Relaxed structures: CuInTe2

In CuInTe2, one Cu atom in 8 was replaced by Li or Se. All runs used one cell of 32 atoms, in which the atoms and the lattice relaxed.

Li substituting for Cu in CuInTe2 (I-42d), 1 in 8, relaxed in r2SCAN:
{"group": "I-4", "cell": {"a": 8.847, "c": 25.044}, "sites": [["Cu", "2a", 0, 0, 0], ["Cu", "2b", 0, 0, 0.5], ["Cu", "2c", 0, 0.5, 0.25], ["Cu", "8g", 0.2467, 0.7474, 0.1239], ["In", "4e", 0, 0, 0.2503], ["In", "4f", 0, 0.5, 0.5019], ["In", "8g", 0.2473, 0.2523, 0.1242], ["Li", "2d", 0, 0.5, 0.75], ["Te", "8g", 0.0163, 0.7423, 0.6843], ["Te", "8g", 0.0164, 0.2318, 0.937], ["Te", "8g", 0.0164, 0.2359, 0.4389], ["Te", "8g", 0.0168, 0.7332, 0.1877]]}

Li substituting for Cu in CuInTe2 (I-42d), 1 in 8, relaxed in PBEsol:
{"group": "I-4", "cell": {"a": 8.771, "c": 24.829}, "sites": [["Cu", "2a", 0, 0, 0], ["Cu", "2b", 0, 0, 0.5], ["Cu", "2c", 0, 0.5, 0.25], ["Cu", "8g", 0.2465, 0.7471, 0.1239], ["In", "4e", 0, 0, 0.2503], ["In", "4f", 0, 0.5, 0.502], ["In", "8g", 0.2473, 0.252, 0.1242], ["Li", "2d", 0, 0.5, 0.75], ["Te", "8g", 0.0178, 0.2343, 0.439], ["Te", "8g", 0.0182, 0.7405, 0.6842], ["Te", "8g", 0.0183, 0.23, 0.937], ["Te", "8g", 0.0185, 0.7315, 0.1877]]}

Li substituting for Cu in CuInTe2 (I-42d), 1 in 8, relaxed in r2SCAN+D3(BJ):
{"group": "I-4", "cell": {"a": 8.792, "c": 24.879}, "sites": [["Cu", "2a", 0, 0, 0], ["Cu", "2b", 0, 0, 0.5], ["Cu", "2c", 0, 0.5, 0.25], ["Cu", "8g", 0.247, 0.7476, 0.124], ["In", "4e", 0, 0, 0.2503], ["In", "4f", 0, 0.5, 0.5018], ["In", "8g", 0.2474, 0.2521, 0.1242], ["Li", "2d", 0, 0.5, 0.75], ["Te", "8g", 0.0165, 0.7411, 0.6846], ["Te", "8g", 0.0166, 0.2355, 0.4389], ["Te", "8g", 0.0167, 0.2316, 0.9371], ["Te", "8g", 0.0171, 0.7329, 0.1877]]}

Li substituting for Cu in CuInTe2 (I-42d), 1 in 8, relaxed in HISS+SOC:
{"group": "I-4", "cell": {"a": 8.827, "c": 25.023}, "sites": [["Cu", "2a", 0, 0, 0], ["Cu", "2b", 0, 0, 0.5], ["Cu", "2c", 0, 0.5, 0.25], ["Cu", "8g", 0.2472, 0.7485, 0.1241], ["In", "4e", 0, 0, 0.2503], ["In", "4f", 0, 0.5, 0.5014], ["In", "8g", 0.2479, 0.252, 0.1243], ["Li", "2d", 0, 0.5, 0.75], ["Te", "8g", 0.0122, 0.2362, 0.9372], ["Te", "8g", 0.0125, 0.7441, 0.6849], ["Te", "8g", 0.0128, 0.7373, 0.1877], ["Te", "8g", 0.0129, 0.2392, 0.4386]]}

Li substituting for Cu in CuInTe2 (I-42d), 1 in 8, relaxed in HSE06:
{"group": "I-4", "cell": {"a": 8.864, "c": 25.13}, "sites": [["Cu", "2a", 0, 0, 0], ["Cu", "2b", 0, 0, 0.5], ["Cu", "2c", 0, 0.5, 0.25], ["Cu", "8g", 0.2473, 0.7483, 0.1241], ["In", "4e", 0, 0, 0.2503], ["In", "4f", 0, 0.5, 0.5014], ["In", "8g", 0.2478, 0.252, 0.1243], ["Li", "2d", 0, 0.5, 0.75], ["Te", "8g", 0.0134, 0.235, 0.9371], ["Te", "8g", 0.0135, 0.7432, 0.6849], ["Te", "8g", 0.0139, 0.7362, 0.1877], ["Te", "8g", 0.014, 0.2381, 0.4386]]}

Se substituting for Cu in CuInTe2 (I-42d), 1 in 8, relaxed in r2SCAN:
32
Lattice="6.1741 -6.2015 -0.0436 -6.2219 -6.2491 -0.0472 6.1942 -0.0694 -12.8764" pbc="T T T"
In 9.214 -9.277 -12.866
Cu 12.217 -6.285 -12.906
Te 4.676 -10.887 -11.481
Te 1.245 -7.987 -11.503
Te 7.409 -7.739 -11.373
Te 4.892 -4.694 -11.403
In 3.124 -6.447 -10.002
In 9.163 -6.163 -9.843
Cu 6.139 -3.15 -9.72
Se 1.207 -4.765 -9.561
Te 4.588 -7.985 -8.128
Te 7.684 -4.429 -8.108
Te 4.611 -1.679 -8.134
Te 1.805 -4.617 -7.127
Cu 2.972 -9.263 -6.575
In 6.023 -6.138 -6.558
In -0.253 -6.305 -6.285
Cu 3.259 -2.705 -6.203
Te 1.65 -7.848 -4.837
Te -1.982 -4.607 -4.818
Te 4.471 -4.541 -4.763
Te 1.64 -1.331 -4.755
Cu 3.041 -6.218 -3.379
In -0.129 -3.046 -3.339
In -0.017 -9.327 -3.128
Cu -3.237 -6.116 -3.147
Te 1.423 -4.89 -1.874
Te -1.657 -7.538 -1.664
Te 4.545 -7.517 -1.714
Te 1.469 -11.063 -1.502
Cu -0.007 -6.159 -0.158
In 2.954 -3.199 -0.226

Se substituting for Cu in CuInTe2 (I-42d), 1 in 8, relaxed in PBEsol:
32
Lattice="6.1106 -6.1649 -0.0329 -6.1203 -6.1745 -0.0521 6.0957 -0.0824 -12.7328" pbc="T T T"
Cu 12.032 -6.253 -12.753
In 9.094 -9.208 -12.7
Te 1.175 -7.915 -11.383
Te 4.682 -10.778 -11.312
Te 4.83 -4.651 -11.26
Te 7.27 -7.703 -11.211
In 3.019 -6.362 -9.894
In 9.04 -6.131 -9.704
Cu 6.029 -3.125 -9.578
Se 1.128 -4.629 -9.443
Te 4.563 -7.978 -8.128
Te 7.569 -4.39 -8.003
Te 4.533 -1.685 -8.023
Te 2.016 -4.768 -7.054
Cu 2.98 -9.177 -6.536
In 5.916 -6.131 -6.497
In -0.218 -6.221 -6.215
Cu 3.17 -2.711 -6.137
Te 1.678 -7.791 -4.805
Te -1.955 -4.531 -4.79
Te 4.414 -4.501 -4.707
Te 1.626 -1.313 -4.72
Cu 3.019 -6.169 -3.357
In -0.097 -3.023 -3.283
In 0.024 -9.227 -3.068
Cu -3.183 -6.031 -3.138
Te 1.432 -4.882 -1.834
Te -1.623 -7.42 -1.657
Te 4.494 -7.443 -1.693
Te 1.482 -10.992 -1.474
In 2.935 -3.169 -0.197
Cu -0.002 -6.109 -0.134

Se substituting for Cu in CuInTe2 (I-42d), 1 in 8, relaxed in r2SCAN+D3(BJ):
32
Lattice="6.1216 -6.1613 -0.0349 -6.172 -6.2114 -0.0597 6.1209 -0.0721 -12.7724" pbc="T T T"
Cu 12.077 -6.234 -12.781
In 9.1 -9.217 -12.737
Te 4.613 -10.782 -11.385
Te 1.195 -7.951 -11.433
Te 4.821 -4.667 -11.293
Te 7.305 -7.703 -11.235
In 3.065 -6.436 -9.928
In 9.069 -6.113 -9.756
Cu 6.061 -3.127 -9.628
Se 1.12 -4.785 -9.502
Te 4.573 -7.977 -8.101
Te 4.575 -1.642 -8.066
Te 7.601 -4.396 -8.029
Te 1.855 -4.609 -7.101
Cu 2.953 -9.208 -6.545
In 5.944 -6.113 -6.512
In -0.228 -6.242 -6.248
Cu 3.222 -2.667 -6.158
Te 1.645 -7.804 -4.813
Te -1.967 -4.575 -4.795
Te 4.424 -4.505 -4.725
Te 1.612 -1.314 -4.716
Cu 3.014 -6.183 -3.359
In -0.138 -3.024 -3.309
In -0.014 -9.269 -3.109
Cu -3.214 -6.073 -3.133
Te 1.392 -4.879 -1.863
Te -1.646 -7.485 -1.659
Te 4.494 -7.462 -1.683
Te 1.454 -10.994 -1.481
In 2.915 -3.184 -0.247
Cu -0.016 -6.132 -0.136

Se substituting for Cu in CuInTe2 (I-42d), 1 in 8, relaxed in HSE06:
32
Lattice="6.2119 -6.2159 -0.0546 -6.2478 -6.2516 -0.0302 6.2552 -0.0693 -12.9143" pbc="T T T"
In 9.312 -9.294 -12.925
Cu 12.327 -6.288 -12.945
Te 4.716 -10.903 -11.485
Te 1.331 -7.977 -11.509
Te 7.534 -7.775 -11.399
Te 4.941 -4.689 -11.449
In 3.197 -6.418 -10.041
In 9.246 -6.177 -9.864
Cu 6.209 -3.146 -9.741
Se 1.245 -4.774 -9.587
Te 4.619 -7.941 -8.153
Te 7.749 -4.477 -8.138
Te 4.663 -1.643 -8.146
Te 1.806 -4.641 -7.165
Cu 3.004 -9.264 -6.593
In 6.078 -6.142 -6.58
In -0.253 -6.296 -6.275
Cu 3.275 -2.704 -6.238
Te 1.627 -7.856 -4.849
Te -1.958 -4.607 -4.813
Te 4.518 -4.563 -4.804
Te 1.609 -1.36 -4.776
Cu 3.061 -6.226 -3.391
In -0.125 -3.059 -3.317
In -0.017 -9.352 -3.145
Cu -3.247 -6.141 -3.148
Te 1.451 -4.868 -1.861
Te -1.653 -7.597 -1.667
Te 4.582 -7.553 -1.723
Te 1.491 -11.052 -1.518
Cu 0.001 -6.194 -0.156
In 2.983 -3.2 -0.208
